Computed properties of Hf2Zr4CP5 (P3m1)

This crystal was modelled from Hf2Zr4CN5 (P3m1; itself made from ZrN by substitution) by replacing N by P.

Method
VASP relaxed the cell in PBEsol, with PBE PAW potentials (C, P, Zr_sv, Hf_pv), a 520 eV cutoff, Gaussian smearing of 0.1 eV. A copy was also relaxed with the machine-learned potential SevenNet-0.

Computing times, on virtual CPUs of a shared server
Method | k-points | One run
PBEsol (VASP) | 11×11×2 | 4.4 min on 2 CPUs
SevenNet-0 | n/a | under 1 s on 1 CPU
One run is the wall time to compute the 12-atom cell from scratch, at fixed geometry with those k-points, plus any analysis of its bands, orbitals and charges, which differs between methods.

The formation energy's elemental references include diamond-cubic C and orthorhombic P. The density of states is a broadened average over interpolated bands, and can be 20% or more from the value at the Fermi level itself.

Structure
The crystal is trigonal (P3m1). Its primitive cell in POSCAR format:
Hf2Zr4CP5
1.0
3.5918 0 0
-1.7959 3.1106 0
0 0 18.0883
C P Zr Hf
1 5 4 2
Direct
0.6667 0.3333 0.3318
0 0 0.0054
0.3333 0.6667 0.1779
0 0 0.4917
0.3333 0.6667 0.6596
0.6667 0.3333 0.8329
0.6667 0.3333 0.0898
0.3333 0.6667 0.4004
0 0 0.7452
0.3333 0.6667 0.9209
0 0 0.2676
0.6667 0.3333 0.5768

Properties
Method | Formation energy (eV/atom) | Volume per atom (Å³) | Bulk modulus (GPa) | Density of states within 0.4 eV of E_F (states/eV per atom)
PBEsol | −1.290 | 16.84 | n/a | 0.38
SevenNet-0 | −1.283 | 17.39 | 140 | n/a

It has no band gap in PBEsol, and the states at the Fermi level are mainly Zr d and Hf d.

Stability
At 0 K, SevenNet-0 finds no imaginary vibration in a supercell of 48 atoms.